Relaxed structures: CoSbS

One point defect at a time was put into CoSbS: Sb-on-Co antisite; Sb vacancy; S-on-Sb antisite. The perfect cell has 24 atoms. Its lattice was held, and the atoms relaxed.

A neutral Sb-on-Co antisite in CoSbS (P213), 24-atom cell, relaxed in PBEsol:
{"group": "R3", "cell": {"a": 8.141, "c": 19.941}, "sites": [["Co", "3a", 0, 0, 0.0123], ["Co", "9b", 0.0169, 0.4932, 0.4958], ["Co", "9b", 0.0204, 0.4891, 0.9961], ["S", "3a", 0, 0, 0.3109], ["S", "3a", 0, 0, 0.8097], ["S", "9b", 0.0052, 0.256, 0.0641], ["S", "9b", 0.0416, 0.3729, 0.2357], ["Sb", "3a", 0, 0, 0.1827], ["Sb", "3a", 0, 0, 0.5174], ["Sb", "3a", 0, 0, 0.6784], ["Sb", "9b", 0.0035, 0.7536, 0.9386], ["Sb", "9b", 0.0095, 0.7361, 0.4325]]}

A neutral Sb vacancy in CoSbS (P213), 24-atom cell, spin-polarized, relaxed in PBEsol:
{"group": "R3", "cell": {"a": 8.141, "c": 19.941}, "sites": [["Co", "3a", 0, 0, 0.0118], ["Co", "3a", 0, 0, 0.5113], ["Co", "9b", 0.0206, 0.4871, 0.4955], ["Co", "9b", 0.0347, 0.4907, 0.9944], ["S", "3a", 0, 0, 0.3119], ["S", "3a", 0, 0, 0.8152], ["S", "9b", 0.0002, 0.2515, 0.0621], ["S", "9b", 0.0022, 0.2479, 0.565], ["Sb", "3a", 0, 0, 0.1828], ["Sb", "9b", 0.008, 0.7537, 0.9392], ["Sb", "9b", 0.0091, 0.7555, 0.4379]]}

A neutral S-on-Sb antisite in CoSbS (P213), 24-atom cell, relaxed in PBEsol:
{"group": "R3", "cell": {"a": 8.141, "c": 19.941}, "sites": [["Co", "3a", 0, 0, 0.011], ["Co", "3a", 0, 0, 0.5082], ["Co", "9b", 0.0171, 0.4868, 0.4961], ["Co", "9b", 0.1527, 0.347, 0.3312], ["S", "3a", 0, 0, 0.3146], ["S", "3a", 0, 0, 0.6857], ["S", "3a", 0, 0, 0.8087], ["S", "9b", 0.0043, 0.2479, 0.562], ["S", "9b", 0.0845, 0.4176, 0.7299], ["Sb", "3a", 0, 0, 0.1868], ["Sb", "9b", 0.0041, 0.7525, 0.9382], ["Sb", "9b", 0.007, 0.7518, 0.4376]]}
